Hexagonal HfCo7 from first principles

HfCo7 was derived from TiNi7 (P-6m2) by replacing Ni by Co, then replacing Ti by Hf.

The geometry is from PBEsol (our DFT code, 420 eV cutoff) under symmetry constraints. Values from the hybrid HSE06 (our DFT code) and the machine-learned potential MACE-MPA-0 follow a separate relaxation.

Computing times, on virtual CPUs of a shared AMD EPYC server
Method | k-points | One run
PBEsol (our DFT code) | 8×8×9 | 98 s on 1 CPU
MS-PBEl (VASP) | 8×8×9 | not given
r2SCAN (our DFT code) | 8×8×9 | 96 s on 1 CPU
HSE06 (our DFT code) | 7×7×7 | 98 s on 12 CPUs
MACE-MPA-0 | n/a | under 1 s on 1 CPU
PBEsol+DMFT (w2dynamics) | 12×12×12 | not given
One run is the wall time to compute the 8-atom cell from scratch, at fixed geometry with those k-points, plus any analysis of its bands, orbitals and charges, which differs between methods. DMFT's k-points and times are for primitive cells, which can have fewer atoms, and one run covers its bands and all the iterations of its loop.

HSE06 tends to make a metal's bands too wide and its moments too large, so a GGA is often nearer to measurement. Bulk HfCo7 was computed with parallel spins. At its relaxed geometry under PBEsol, the lower of two antiparallel starts ends about 40 meV per magnetic atom higher, and no other order was tried.

The crystal is hexagonal (P-6m2). Its primitive cell in JSON:
{"lattice_angstrom": [[2.5463, -4.4103, 0.0], [2.5463, 4.4103, 0.0], [0.0, 0.0, 4.0669]], "species": ["Hf", "Co", "Co", "Co", "Co", "Co", "Co", "Co"], "fractional": [[0.0, 0.0, 0.0], [0.3333, 0.6667, 0.5], [0.4982, 0.5018, 0.0], [0.0036, 0.5018, 0.0], [0.4982, 0.9964, 0.0], [0.8207, 0.1793, 0.5], [0.3586, 0.1793, 0.5], [0.8207, 0.6414, 0.5]]}

Formation energy (eV/atom): PBEsol gives −0.016, MACE-MPA-0 gives −0.034
Spin moment per atom (μB): PBEsol gives 1.07, HSE06 gives 1.47
Volume per atom (Å³): PBEsol gives 11.42, MACE-MPA-0 gives 11.99
Bulk modulus (GPa): PBEsol gives 212, MACE-MPA-0 gives 184

It has no band gap in PBEsol, and the states at the Fermi level are mainly Co d. It has none in HSE06 either. The hybrid HSE06 in the program VASP has no result, as it failed a test of convergence. Dynamical mean-field theory (PBEsol+DMFT in w2dynamics; U = 7.3 eV and J = 0.88 eV on Co d) describes the paramagnet at 600 K. Such results depend on U and J. The paramagnet is a Fermi liquid. It has a mass enhancement of 1.8 and no large unscreened d moment.

At 0 K, PBEsol finds no imaginary vibration at the zone centre, though r2SCAN in our DFT code finds it unstable against strain.